Computed properties of PdCoNi6 (P4/mmm)

This crystal was derived from MnCoNi6 (P4/mmm; itself made from Ni3Fe by substitution) by replacing Mn by Pd.

Method
We optimised the atoms and lattice with plane-wave PBEsol in VASP, keeping the symmetry. For comparison we relaxed it with the machine-learned potential SevenNet-l3i5.

Computing times, on virtual CPUs of a shared server
Method | k-points | One run
PBEsol (VASP) | 11×11×6 | 2.8 min on 6 CPUs
SevenNet-l3i5 | n/a | under 1 s on 1 CPU
One run is the wall time to compute the 8-atom cell from scratch, at fixed geometry with those k-points, plus any analysis of its bands, orbitals and charges, which differs between methods.

The density of states is a broadened average over interpolated bands, and can be 20% or more from the value at the Fermi level itself. The spins were started parallel, and another order may lie lower.

Structure
The crystal is tetragonal (P4/mmm). Its primitive cell in extended XYZ format, in Å:
8
Lattice="0 3.5334 0 0 0 3.5334 7.0229 0 0" pbc="T T T"
Pd 3.511 0 0
Co 0 0 0
Ni 0 1.767 1.767
Ni 1.673 1.767 0
Ni 1.673 0 1.767
Ni 3.511 1.767 1.767
Ni 5.35 1.767 0
Ni 5.35 0 1.767

Properties
Formation energy (eV/atom): PBEsol gives 0.017, SevenNet-l3i5 gives 0.028
Spin moment per atom (μB): PBEsol gives 0.73
Volume per atom (Å³): PBEsol gives 10.96, SevenNet-l3i5 gives 11.43
Bulk modulus (GPa): SevenNet-l3i5 gives 221
Density of states at E_F (states/eV per atom): PBEsol gives 1.38

It has no band gap in PBEsol, and the states at the Fermi level are mainly Ni d.

Stability
At 0 K, SevenNet-l3i5 finds no imaginary vibration in a supercell of 32 atoms.